Relaxed structures: In7AlAs8

One point defect at a time was put into In7AlAs8: As vacancy (site 4 of 8); In interstitial. The perfect cell has 48 atoms. Its lattice was held, and the atoms relaxed.

A neutral As vacancy (site 4 of 8) in In7AlAs8 (R3m), 48-atom cell, spin-polarized, relaxed in r2SCAN:
47
Lattice="-6.421 3.7071 0 -6.421 -3.7071 0 2.1403 1.2357 27.9842" pbc="T T T"
In -6.421 -1.241 0.807
In -2.145 -1.233 0.807
In -4.294 2.464 0.808
As -6.407 -1.255 3.465
As -2.15 -1.214 3.465
As -4.321 2.448 3.466
In -10.675 1.206 4.389
In -6.475 1.205 4.405
In -2.153 1.274 4.389
As -10.666 1.19 7.049
As -2.162 1.289 7.049
As -6.509 1.185 7.07
In -4.3 -0.014 7.871
In -0.022 -0.01 7.871
In -8.601 -0.023 8.262
As -4.265 0.011 10.493
As -6.404 3.715 10.493
In -4.011 2.627 11.135
In -6.612 -1.105 11.2
In -8.544 2.24 11.2
As -4.236 2.497 13.832
As -6.431 -1.214 13.878
As -8.547 2.452 13.878
In -10.688 1.235 14.802
In -2.134 1.248 14.802
In -6.395 1.251 14.794
As -4.284 -2.463 17.467
As -6.4 1.248 17.462
As -2.134 1.229 17.467
In -8.552 0.005 18.371
In -4.274 0.004 18.404
In 0.007 0.004 18.404
As -8.559 0.001 21.04
As -4.278 0 21.063
As 0.002 0.002 21.063
In -6.423 -1.231 21.988
In -8.558 2.467 21.988
In -4.276 2.474 21.986
As -6.424 -1.235 24.667
As -8.562 2.468 24.667
As -4.283 2.47 24.666
Al -4.283 -2.473 25.388
Al -6.424 1.234 25.398
Al -2.143 1.234 25.388
As -4.287 -2.474 27.856
As -6.427 1.232 27.873
As -2.145 1.232 27.856

A neutral As vacancy (site 4 of 8) in In7AlAs8 (R3m), 48-atom cell, spin-polarized, relaxed in PBEsol:
47
Lattice="-6.4029 3.6967 0 -6.4029 -3.6967 0 2.1343 1.2322 27.8686" pbc="T T T"
In -6.397 -1.236 0.81
In -2.135 -1.225 0.81
In -4.277 2.46 0.808
As -6.376 -1.251 3.461
As -2.137 -1.199 3.461
As -4.304 2.444 3.46
In -10.629 1.203 4.381
In -6.453 1.203 4.389
In -2.138 1.284 4.381
As -10.611 1.186 7.035
As -6.488 1.183 7.047
As -2.145 1.308 7.035
In -4.278 -0.007 7.83
In -0.011 -0.004 7.83
In -8.557 -0.011 8.282
As -4.259 0.009 10.447
As -6.39 3.7 10.447
In -6.614 -1.097 11.139
In -8.525 2.214 11.139
In -3.997 2.621 11.098
As -6.424 -1.217 13.805
As -8.535 2.438 13.805
As -4.241 2.481 13.773
In -10.667 1.224 14.733
In -6.396 1.236 14.731
In -2.139 1.24 14.733
As -4.282 -2.458 17.387
As -6.39 1.24 17.386
As -2.135 1.218 17.387
In -8.537 0 18.286
In -4.269 0 18.325
In -0.001 0 18.325
As -8.539 -0.001 20.946
As -4.268 -0.001 20.973
As -0.001 0.001 20.973
In -6.408 -1.228 21.894
In -8.536 2.458 21.894
In -4.266 2.466 21.893
As -6.404 -1.23 24.562
As -8.536 2.462 24.562
As -4.269 2.464 24.562
Al -4.269 -2.464 25.276
Al -6.403 1.232 25.289
Al -2.135 1.232 25.276
As -4.27 -2.464 27.746
As -2.135 1.231 27.746
As -6.403 1.232 27.767

A neutral In interstitial in In7AlAs8 (R3m), 48-atom cell, relaxed in r2SCAN:
49
Lattice="-6.421 3.7071 0 -6.421 -3.7071 0 2.1403 1.2357 27.9842" pbc="T T T"
In -6.449 -0.955 0.709
In -10.664 -0.943 0.738
In -2.119 -1.02 0.903
As -6.432 -1.061 3.362
As -4.258 2.644 3.384
As -2.129 -1.059 3.506
In -4.301 -2.31 4.301
In -6.388 1.39 4.308
In -2.129 1.431 4.334
As -4.276 -2.366 6.94
As -6.399 1.335 6.944
As -2.126 1.346 6.964
In -8.55 0.109 7.843
In -4.266 0.096 7.85
In 0.015 0.094 7.843
As -8.542 0.042 10.481
As -4.264 0.037 10.485
As 0.017 0.029 10.478
In -6.404 -1.212 11.369
In -2.125 -1.201 11.382
In -4.259 2.506 11.377
As -6.397 -1.286 14.007
As -4.258 2.447 14.016
As -8.54 2.451 14.019
In -10.669 1.203 14.924
In -6.401 1.184 14.871
In -2.124 1.209 14.926
As -6.401 1.104 17.502
As -10.662 1.14 17.569
As -2.12 1.146 17.57
In -6.391 3.563 18.37
In -8.521 -0.097 18.488
In -4.268 -0.093 18.457
As -6.387 3.493 20.991
As -4.28 -0.106 21.106
As -8.513 -0.119 21.151
In -6.374 -1.477 21.909
In -8.556 2.388 21.992
In -4.249 2.364 22.04
As 0.063 1.125 24.392
As -2.46 -1.124 24.624
As -3.983 2.514 24.684
In -7.255 -0.14 25.079
Al -6.428 2.341 25.265
Al -10.593 1.131 25.478
Al -2.214 1.101 25.511
As -6.421 1.573 27.718
As -4.3 -2.246 27.89
As -2.088 1.463 27.917

A neutral In interstitial in In7AlAs8 (R3m), 48-atom cell, relaxed in PBEsol:
49
Lattice="-6.4029 3.6967 0 -6.4029 -3.6967 0 2.1343 1.2322 27.8686" pbc="T T T"
In -10.633 -0.933 0.727
In -6.43 -0.946 0.702
In -2.112 -1.026 0.912
As -6.412 -1.06 3.345
As -4.244 2.634 3.364
As -2.122 -1.059 3.506
In -4.291 -2.308 4.282
In -6.364 1.383 4.291
In -2.121 1.429 4.316
As -4.264 -2.359 6.911
As -6.379 1.332 6.916
As -2.119 1.343 6.937
In -8.524 0.111 7.809
In -4.252 0.097 7.818
In 0.016 0.095 7.811
As -8.517 0.047 10.437
As -4.251 0.041 10.443
As 0.018 0.032 10.435
In -6.386 -1.205 11.321
In -2.118 -1.193 11.336
In -4.246 2.504 11.329
As -6.379 -1.275 13.948
As -4.245 2.449 13.958
As -8.517 2.453 13.962
In -6.382 1.19 14.807
In -10.64 1.209 14.862
In -2.118 1.214 14.865
As -6.382 1.109 17.428
As -10.633 1.145 17.496
As -2.112 1.148 17.497
In -6.371 3.56 18.3
In -8.498 -0.089 18.405
In -4.257 -0.083 18.378
As -6.365 3.532 20.915
As -4.26 -0.074 21.018
As -8.5 -0.09 21.055
In -6.361 -1.411 21.828
In -8.522 2.406 21.888
In -4.242 2.385 21.95
As 0.05 1.068 24.248
As -2.451 -1.188 24.509
As -3.961 2.458 24.584
In -7.272 -0.18 25.041
Al -6.398 2.314 25.14
Al -2.194 1.028 25.412
Al -10.588 1.086 25.379
As -6.4 1.568 27.591
As -4.295 -2.238 27.783
As -2.073 1.46 27.807
